Hexagonal Hf4CrN3 from first principles

The starting structure is that of Ti4AlN3 (P6_3/mmc), with Al replaced by Cr and Ti replaced by Hf.

The geometry is from PBEsol (our DFT code, 420 eV cutoff) under symmetry constraints. Single-point runs followed with rMGGAC (VASP) and r2SCAN (VASP). Values from the machine-learned potential MACE-MPA-0 follow a separate relaxation.

Computing times, on virtual CPUs of a shared AMD EPYC server
Method | k-points | One run
PBEsol (our DFT code) | 12×12×1 | 94 s on 1 CPU
rMGGAC (VASP) | 12×12×1 | not given
r2SCAN (VASP) | 12×12×1 | not given
HSE06 (our DFT code) | 7×7×1 | 62 s on 6 CPUs
MACE-MPA-0 | n/a | under 1 s on 1 CPU
PBEsol+DMFT (w2dynamics) | 12×12×2 | not given
One run is the wall time to compute the 16-atom cell from scratch, at fixed geometry with those k-points, plus any analysis of its bands, orbitals and charges, which differs between methods. DMFT's k-points and times are for primitive cells, which can have fewer atoms, and one run covers its bands and all the iterations of its loop.

rMGGAC is the meta-GGA MGGAC with a revised correlation, which also depends on the kinetic energy density. The density of states is a broadened average over interpolated bands, and can be 20% or more from the value at the Fermi level itself. Bulk Hf4CrN3 was computed with parallel spins. At its relaxed geometry under PBEsol, one antiparallel start ends within 15 meV per magnetic atom, so the true order is left open.

The crystal is hexagonal (P63/mmc). Its primitive cell in POSCAR format:
Hf4CrN3
1.0
3.1523 0 0
-1.5762 2.73 0
0 0 24.3694
N Cr Hf
6 2 8
Direct
0.6667 0.3333 0.107
0.3333 0.6667 0.607
0 0 0.5
0.6667 0.3333 0.393
0.3333 0.6667 0.893
0 0 0
0.6667 0.3333 0.75
0.3333 0.6667 0.25
0.3333 0.6667 0.4454
0.6667 0.3333 0.5546
0 0 0.6617
0 0 0.1617
0 0 0.8383
0.6667 0.3333 0.9454
0 0 0.3383
0.3333 0.6667 0.0546

Property | Method and value
Formation energy (eV/atom) | PBEsol gives −1.285, MACE-MPA-0 gives −1.231
Bulk modulus (GPa) | PBEsol gives 188, MACE-MPA-0 gives 196
Density of states within 0.4 eV of E_F (states/eV per atom) | PBEsol gives 0.50, rMGGAC gives 0.38, r2SCAN gives 0.39
Shear modulus (GPa) | PBEsol gives 114, MACE-MPA-0 gives 102

At 0 K, PBEsol finds no imaginary vibration at the zone centre.